Relaxed structures: Sr2HfZrO6

Hydrostatic pressure was applied to Sr2HfZrO6. The atoms and the lattice relaxed at each pressure.

Sr2HfZrO6 (P4/mmm), at 2 GPa, relaxed in PBEsol (VASP):
{"group": "P4/mmm", "cell": {"a": 4.099, "c": 8.2}, "sites": [["Hf", "1a", 0, 0, 0], ["O", "2e", 0, 0.5, 0.5], ["O", "2f", 0, 0.5, 0], ["O", "2g", 0, 0, 0.2484], ["Sr", "2h", 0.5, 0.5, 0.2486], ["Zr", "1b", 0, 0, 0.5]]}

Sr2HfZrO6 (P4/mmm), at 4 GPa, relaxed in PBEsol (VASP):
{"group": "P4/mmm", "cell": {"a": 4.084, "c": 8.17}, "sites": [["Hf", "1a", 0, 0, 0], ["O", "2e", 0, 0.5, 0.5], ["O", "2f", 0, 0.5, 0], ["O", "2g", 0, 0, 0.2485], ["Sr", "2h", 0.5, 0.5, 0.2487], ["Zr", "1b", 0, 0, 0.5]]}

Sr2HfZrO6 (P4/mmm), at 6 GPa, relaxed in PBEsol (VASP):
{"group": "P4/mmm", "cell": {"a": 4.07, "c": 8.141}, "sites": [["Hf", "1a", 0, 0, 0], ["O", "2e", 0, 0.5, 0.5], ["O", "2f", 0, 0.5, 0], ["O", "2g", 0, 0, 0.2485], ["Sr", "2h", 0.5, 0.5, 0.2487], ["Zr", "1b", 0, 0, 0.5]]}

Sr2HfZrO6 (P4/mmm), at 8 GPa, relaxed in PBEsol (VASP):
{"group": "P4/mmm", "cell": {"a": 4.056, "c": 8.114}, "sites": [["Hf", "1a", 0, 0, 0], ["O", "2e", 0, 0.5, 0.5], ["O", "2f", 0, 0.5, 0], ["O", "2g", 0, 0, 0.2485], ["Sr", "2h", 0.5, 0.5, 0.2488], ["Zr", "1b", 0, 0, 0.5]]}
